Relaxed structures: CrPt5

In CrPt5, every Cr atom was replaced by V, Mo or W. Each began in the structure of CrPt5, and the atoms and the lattice relaxed within its symmetry.

CrPt5 (P4/mmm), spin-polarized, relaxed in MS1 (VASP) (doubtful):
{"group": "P4/mmm", "cell": {"a": 2.701, "c": 11.778}, "sites": [["Cr", "1a", 0, 0, 0], ["Pt", "1d", 0.5, 0.5, 0.5], ["Pt", "2g", 0, 0, 0.3292], ["Pt", "2h", 0.5, 0.5, 0.1537]]}

VPt5 (P4/mmm), relaxed in MS1 (VASP):
{"group": "P4/mmm", "cell": {"a": 2.703, "c": 11.857}, "sites": [["Pt", "1d", 0.5, 0.5, 0.5], ["Pt", "2g", 0, 0, 0.3308], ["Pt", "2h", 0.5, 0.5, 0.1543], ["V", "1a", 0, 0, 0]]}

MoPt5 (P4/mmm), relaxed in r2SCAN (VASP):
{"group": "P4/mmm", "cell": {"a": 2.753, "c": 12.102}, "sites": [["Mo", "1a", 0, 0, 0], ["Pt", "1d", 0.5, 0.5, 0.5], ["Pt", "2g", 0, 0, 0.333], ["Pt", "2h", 0.5, 0.5, 0.1596]]}

MoPt5 (P4/mmm), relaxed in MS1 (VASP):
{"group": "P4/mmm", "cell": {"a": 2.722, "c": 11.995}, "sites": [["Mo", "1a", 0, 0, 0], ["Pt", "1d", 0.5, 0.5, 0.5], ["Pt", "2g", 0, 0, 0.3339], ["Pt", "2h", 0.5, 0.5, 0.1616]]}

WPt5 (P4/mmm), relaxed in PBEsol (GPAW):
{"group": "P4/mmm", "cell": {"a": 2.75, "c": 11.965}, "sites": [["Pt", "1d", 0.5, 0.5, 0.5], ["Pt", "2g", 0, 0, 0.3336], ["Pt", "2h", 0.5, 0.5, 0.1598], ["W", "1a", 0, 0, 0]]}

WPt5 (P4/mmm), relaxed in MS1 (VASP):
{"group": "P4/mmm", "cell": {"a": 2.732, "c": 11.951}, "sites": [["Pt", "1d", 0.5, 0.5, 0.5], ["Pt", "2g", 0, 0, 0.3343], ["Pt", "2h", 0.5, 0.5, 0.1608], ["W", "1a", 0, 0, 0]]}

MoPt5 (P4/mmm), held on the lattice of CrPt5, relaxed in PBEsol (GPAW):
{"group": "P4/mmm", "cell": {"a": 2.709, "c": 11.781}, "sites": [["Mo", "1a", 0, 0, 0], ["Pt", "1d", 0.5, 0.5, 0.5], ["Pt", "2g", 0, 0, 0.3331], ["Pt", "2h", 0.5, 0.5, 0.1608]]}

MoPt5 (P4/mmm), held on the lattice of CrPt5, relaxed in r2SCAN (VASP):
{"group": "P4/mmm", "cell": {"a": 2.771, "c": 11.762}, "sites": [["Mo", "1a", 0, 0, 0], ["Pt", "1d", 0.5, 0.5, 0.5], ["Pt", "2g", 0, 0, 0.3335], ["Pt", "2h", 0.5, 0.5, 0.1601]]}

MoPt5 (P4/mmm), held on the lattice of CrPt5, relaxed in MS1 (VASP):
{"group": "P4/mmm", "cell": {"a": 2.701, "c": 11.778}, "sites": [["Mo", "1a", 0, 0, 0], ["Pt", "1d", 0.5, 0.5, 0.5], ["Pt", "2g", 0, 0, 0.3341], ["Pt", "2h", 0.5, 0.5, 0.1623]]}
